Relaxed structures: BaPt

The amount of Al in BaPt was varied, by putting it in place of one Pt atom in cells of 32, 16 and 8 atoms. In each cell the atoms and the lattice relaxed.

BaPt (P63/mmc), relaxed in SG4 (VASP):
{"group": "P6_3/mmc", "cell": {"a": 5.006, "c": 5.368}, "sites": [["Ba", "2c", "1/3", "2/3", 0.25], ["Pt", "2a", 0, 0, 0]]}

BaPt (P63/mmc), relaxed in LDA (Quantum ESPRESSO):
{"group": "P6_3/mmc", "cell": {"a": 4.964, "c": 5.345}, "sites": [["Ba", "2c", "1/3", "2/3", 0.25], ["Pt", "2a", 0, 0, 0]]}

BaPt (P63/mmc), relaxed in rSCAN (GPAW):
{"group": "P6_3/mmc", "cell": {"a": 5.115, "c": 5.463}, "sites": [["Ba", "2c", "1/3", "2/3", 0.25], ["Pt", "2a", 0, 0, 0]]}

Al substituting for Pt in BaPt (P63/mmc), 6.25% Al, spin-polarized, relaxed in r2SCAN (VASP):
{"group": "P-3m1", "cell": {"a": 10.249, "c": 10.874}, "sites": [["Al", "1a", 0, 0, 0], ["Ba", "2d", "1/3", "2/3", 0.3901], ["Ba", "2d", "1/3", "2/3", 0.8704], ["Ba", "6i", 0.1646, 0.3292, 0.6299], ["Ba", "6i", 0.1759, 0.3517, 0.13], ["Pt", "1b", 0, 0, 0.5], ["Pt", "2c", 0, 0, 0.2307], ["Pt", "3e", 0, 0.5, 0], ["Pt", "3f", 0, 0.5, 0.5], ["Pt", "6i", 0.0025, 0.5012, 0.7491]]}

Al substituting for Pt in BaPt (P63/mmc), 6.25% Al, spin-polarized, relaxed in PBEsol (VASP):
{"group": "P-3m1", "cell": {"a": 10.085, "c": 10.74}, "sites": [["Al", "1a", 0, 0, 0], ["Ba", "2d", "1/3", "2/3", 0.3889], ["Ba", "2d", "1/3", "2/3", 0.8727], ["Ba", "6i", 0.1654, 0.3308, 0.629], ["Ba", "6i", 0.1754, 0.3507, 0.131], ["Pt", "1b", 0, 0, 0.5], ["Pt", "2c", 0, 0, 0.2344], ["Pt", "3e", 0, 0.5, 0], ["Pt", "3f", 0, 0.5, 0.5], ["Pt", "6i", 0.0019, 0.5009, 0.7493]]}

Al substituting for Pt in BaPt (P63/mmc), 12.5% Al, relaxed in r2SCAN (VASP):
{"group": "C2/m", "cell": {"a": 10.632, "b": 10.461, "c": 10.467, "beta": 120.22}, "sites": [["Al", "2a", 0, 0, 0], ["Ba", "4i", 0.0269, 0.5, 0.3274], ["Ba", "4i", 0.0636, 0, 0.3547], ["Ba", "8j", 0.2209, 0.2671, 0.1738], ["Pt", "2b", 0, 0.5, 0], ["Pt", "4f", 0.25, 0.25, 0.5], ["Pt", "4h", 0, 0.2528, 0.5], ["Pt", "4i", 0.2317, 0, 0.0016]]}

Al substituting for Pt in BaPt (P63/mmc), 12.5% Al, relaxed in PBEsol (VASP):
{"group": "C2/m", "cell": {"a": 10.518, "b": 10.281, "c": 10.315, "beta": 120.37}, "sites": [["Al", "2a", 0, 0, 0], ["Ba", "4i", 0.0291, 0.5, 0.3286], ["Ba", "4i", 0.0616, 0, 0.3539], ["Ba", "8j", 0.221, 0.266, 0.1742], ["Pt", "2b", 0, 0.5, 0], ["Pt", "4f", 0.25, 0.25, 0.5], ["Pt", "4h", 0, 0.2524, 0.5], ["Pt", "4i", 0.2344, 0, 0.0012]]}

Al substituting for Pt in BaPt (P63/mmc), 12.5% Al, relaxed in SG4 (VASP):
{"group": "C2/m", "cell": {"a": 10.479, "b": 10.293, "c": 10.317, "beta": 120.22}, "sites": [["Al", "2a", 0, 0, 0], ["Ba", "4i", 0.0298, 0.5, 0.3291], ["Ba", "4i", 0.0612, 0, 0.3535], ["Ba", "8j", 0.2211, 0.2655, 0.1741], ["Pt", "2b", 0, 0.5, 0], ["Pt", "4f", 0.25, 0.25, 0.5], ["Pt", "4h", 0, 0.2523, 0.5], ["Pt", "4i", 0.2354, 0, 0.0013]]}

Al substituting for Pt in BaPt (P63/mmc), 25% Al, spin-polarized, relaxed in r2SCAN (VASP):
8
Lattice="5.4051 0 0 -2.7026 4.681 0 0 0 10.1697" pbc="T T T"
Al 0 0 0
Ba 0 3.121 1.55
Pt 0 0 2.421
Ba 2.703 1.56 3.84
Pt 0 0 5.085
Ba 0 3.121 6.33
Pt 0 0 7.749
Ba 2.703 1.56 8.62

Al substituting for Pt in BaPt (P63/mmc), 25% Al, spin-polarized, relaxed in PBEsol (VASP):
8
Lattice="5.2995 0 0 -2.6497 4.5895 0 0 0 10.1327" pbc="T T T"
Al 0 0 0
Ba 0 3.06 1.566
Pt 0 0 2.426
Ba 2.65 1.53 3.836
Pt 0 0 5.066
Ba 0 3.06 6.297
Pt 0 0 7.707
Ba 2.65 1.53 8.567

Al substituting for Pt in BaPt (P63/mmc), 25% Al, spin-polarized, relaxed in LDA (Quantum ESPRESSO):
8
Lattice="5.253 0 0 -2.6265 4.5492 0 0 0 10.0512" pbc="T T T"
Al 0 0 0
Ba 0 3.033 1.557
Pt 0 0 2.405
Ba 2.626 1.516 3.806
Pt 0 0 5.026
Ba 0 3.033 6.245
Pt 0 0 7.646
Ba 2.626 1.516 8.494

Al substituting for Pt in BaPt (P63/mmc), 25% Al, spin-polarized, relaxed in rSCAN (GPAW):
8
Lattice="5.4355 0 0 -2.7178 4.7073 0 0 0 10.1976" pbc="T T T"
Al 0 0 0
Ba 0 3.138 1.544
Pt 0 0 2.424
Ba 2.718 1.569 3.849
Pt 0 0 5.099
Ba 0 3.138 6.349
Pt 0 0 7.774
Ba 2.718 1.569 8.654
